Cs3RbLi2BiAs (P3m1)

Cs3RbLi2BiAs was modelled from Cs3RbK2Bi2 (P3m1) by making a 1 + 1 superlattice of Bi and As (0001) planes, then replacing K by Li.

Method
VASP relaxed the cell in r2SCAN, with PBE PAW potentials (Li_sv, As, Rb_sv, Cs_sv, Bi_d), a 520 eV cutoff, Gaussian smearing of 0.1 eV. A copy was also relaxed with the hybrid HSE06 (VASP) and PBEsol (VASP).

Computing times, on virtual CPUs of a shared Intel Xeon server
Method | k-points | One run
r2SCAN (VASP) | 7×7×3 | 5.3 min on 2 CPUs
PBEsol (VASP) | 7×7×3 | 3.5 min on 1 CPU
r2SCAN+D3(BJ) (VASP) | 7×7×3 | 13 min on 1 CPU
HSE06 (VASP) | 4×4×2 | 18 min on 16 CPUs
sX-LDA (VASP) | 4×4×2 | 7.7 min on 16 CPUs
One run is the wall time to compute the 8-atom cell from scratch, at fixed geometry with those k-points, plus any analysis of its bands, orbitals and charges, which differs between methods. Semilocal runs correct the energies, forces and stresses of HSE06 (VASP) for a coarse k-mesh, and a single run's time leaves them out.

The cell's proportions changed by 46% as it relaxed. A machine-learned potential finds that this structure, once disturbed, distorts and gains at least 11 meV per atom. Spin-orbit coupling is left out of the properties listed below, though the crystal holds Bi. The HSE06 k-mesh is coarse, which can put its gap about 0.05 eV off.

Properties
Method | Band gap (eV) | Formation energy (eV/atom) | Volume per atom (Å³) | Harmonic-mean electron mass (m_e)
r2SCAN | 0.34 | −0.476 | 41.10 | 0.153
HSE06 | 0.19 | −0.400 | 43.68 | n/a
PBEsol | 0.00 | −0.370 | 40.53 | n/a

In r2SCAN the gap is direct; the valence edge is mainly Bi p. VdW-DF2 in the program VASP has no result, as it relaxes the crystal to another structure.

Stability
At 0 K, the machine-learned potential MACE-MPA-0 finds it unstable against strain.

Structure
The crystal is trigonal (P3m1). Its primitive cell in POSCAR format:
Cs3RbLi2BiAs
1.0
5.25 0 0
-2.625 4.5466 0
0 0 13.7737
Li Rb Cs As Bi
2 1 3 1 1
Direct
0.3333 0.6667 0.1629
0.3333 0.6667 0.6786
0.6667 0.3333 0.8101
0 0 0.9972
0 0 0.3273
0.6667 0.3333 0.5274
0 0 0.6784
0.6667 0.3333 0.1634